Relaxed structures: Mg3Zn2O5

Films of Mg3Zn2O5 with (110) faces were cut to different thicknesses. Each has the bulk's composition, and bare surfaces. Indices refer to the conventional cell of the ordered crystal (I4/mmm). On the cubic axes of the simpler crystal in which Mg and Zn aren't told apart, (110) is of the type {100}. The in-plane lattice was held at the bulk's, and all atoms relaxed.

The (110) surface of Mg3Zn2O5 (I4/mmm), 4.2 Å film, relaxed in PBEsol (VASP):
20
Lattice="4.2415 0 0 -2.1208 10.5762 0 0 0 15.1208" pbc="T T F"
O 0 2.113 6.431
O 2.121 8.463 6.431
Mg 0 0 6.526
O 2.121 0 6.499
Mg 0 4.209 6.534
O 2.121 4.238 6.49
O 0 6.338 6.49
Mg 2.121 6.367 6.534
Zn 2.121 2.122 6.55
Zn 0 8.454 6.55
O 0 0 8.621
Mg 2.121 0 8.595
Zn 0 2.122 8.571
O 0 4.238 8.63
Mg 2.121 4.209 8.587
O 2.121 6.338 8.63
Mg 0 6.367 8.587
Zn 2.121 8.454 8.571
O 2.121 2.113 8.69
O 0 8.463 8.69

The (110) surface of Mg3Zn2O5 (I4/mmm), 6.4 Å film, relaxed in PBEsol (VASP):
30
Lattice="4.2415 0 0 -2.1208 10.5762 0 0 0 17.2416" pbc="T T F"
O 0 2.114 6.445
O 2.121 8.462 6.445
Mg 0 0 6.535
O 2.121 0 6.502
Zn 2.121 2.125 6.504
Mg 0 4.209 6.539
O 2.121 4.239 6.498
O 0 6.337 6.498
Mg 2.121 6.367 6.539
Zn 0 8.451 6.504
O 0 0 8.621
Mg 2.121 0 8.621
Zn 0 2.12 8.621
O 2.121 2.113 8.621
Mg 2.121 4.208 8.621
O 0 4.253 8.621
O 2.121 6.323 8.621
Mg 0 6.369 8.621
O 0 8.463 8.621
Zn 2.121 8.456 8.621
Mg 0 0 10.707
O 2.121 0 10.74
Zn 2.121 2.125 10.737
Mg 0 4.209 10.702
O 2.121 4.239 10.744
O 0 6.337 10.744
Mg 2.121 6.367 10.702
Zn 0 8.451 10.737
O 0 2.114 10.797
O 2.121 8.462 10.797

The (110) surface of Mg3Zn2O5 (I4/mmm), 8.5 Å film, relaxed in PBEsol (VASP):
40
Lattice="4.2415 0 0 -2.1208 10.5762 0 0 0 19.3623" pbc="T T F"
O 0 2.115 6.436
O 2.121 8.461 6.436
Mg 0 0 6.535
O 2.121 0 6.505
Zn 2.121 2.126 6.509
Mg 0 4.214 6.544
O 2.121 4.238 6.501
O 0 6.338 6.501
Mg 2.121 6.362 6.544
Zn 0 8.45 6.509
O 0 0 8.625
Mg 2.121 0 8.626
Zn 0 2.121 8.588
O 2.121 2.114 8.63
Mg 2.121 4.208 8.627
O 0 4.253 8.628
O 2.121 6.323 8.628
Mg 0 6.368 8.627
O 0 8.462 8.63
Zn 2.121 8.455 8.588
Mg 0 0 10.736
O 2.121 0 10.738
O 0 2.114 10.732
Mg 0 4.208 10.736
O 2.121 4.253 10.735
O 0 6.323 10.735
Mg 2.121 6.368 10.736
O 2.121 8.462 10.732
Zn 2.121 2.121 10.774
Zn 0 8.455 10.774
Mg 2.121 0 12.828
Mg 2.121 4.214 12.819
Mg 0 6.362 12.819
O 0 0 12.857
Zn 0 2.126 12.853
O 2.121 2.115 12.927
O 0 4.238 12.861
O 2.121 6.338 12.861
O 0 8.461 12.927
Zn 2.121 8.45 12.853
